Computed properties of CoPtCu (C2/m)

The starting structure is that of Cu (Fm-3m), with 1/3 of the Cu replaced by Pt and 1/3 of the Cu replaced by Co in one ordered arrangement.

Method
The geometry is from PBEsol (VASP, 500 eV cutoff) under symmetry constraints. Single-point runs followed with r2SCAN (VASP). Values from the machine-learned potential MACE-MPA-0 follow a separate relaxation.

Computing times, on virtual CPUs of a shared Intel Xeon server
Method | k-points | One run
PBEsol (VASP) | 14×8×14 | not given
r2SCAN (VASP) | 14×8×14 | not given
MACE-MPA-0 | n/a | under 1 s on 1 CPU
PBEsol+DMFT (w2dynamics) | 14×8×14 | 13 min on 16 CPUs
One run is the wall time to compute the 6-atom cell from scratch, at fixed geometry with those k-points, plus any analysis of its bands, orbitals and charges, which differs between methods. DMFT's k-points and times are for primitive cells, which can have fewer atoms, and one run covers its bands and all the iterations of its loop.

The density of states is a broadened average over interpolated bands, and can be 20% or more from the value at the Fermi level itself. The spins were started parallel, and another order may lie lower. The k-mesh alone can make changes of about 3% in the density of states, so its trend here is hardly resolved.

Structure
The crystal is monoclinic (C2/m). Its primitive cell in POSCAR format:
CoPtCu
1.0
0 2.6349 0
-1.14 0 5.0137
5.6623 -1.3174 0.0585
Co Cu Pt
2 2 2
Direct
0 0 0
0 0.5 0
0.3385 0.17 0.6769
0.6615 0.83 0.3231
0.6597 0.3241 0.3193
0.3403 0.6759 0.6807

Stability
At 0 K, MACE-MPA-0 finds no imaginary vibration in a supercell of 48 atoms.

Properties
Formation energy (eV/atom): PBEsol gives −0.007, MACE-MPA-0 gives −0.028
Spin moment per atom (μB): PBEsol gives 0.63, r2SCAN gives 0.71
Volume per atom (Å³): PBEsol gives 12.50, MACE-MPA-0 gives 13.15
Bulk modulus (GPa): MACE-MPA-0 gives 185
Density of states within 0.4 eV of E_F (states/eV per atom): PBEsol gives 1.06, r2SCAN gives 0.68

It has no band gap in PBEsol, and the states at the Fermi level are mainly Co d. Dynamical mean-field theory (PBEsol+DMFT in w2dynamics; U = 7.3 eV and J = 0.88 eV on Co d) describes the paramagnet at 600 K. Such results depend on U and J. The paramagnet is a metal whose quasiparticles are damped, so its mass enhancement is rough. It has a mass enhancement of 3.0 and unscreened d moments of up to 1.4 μB.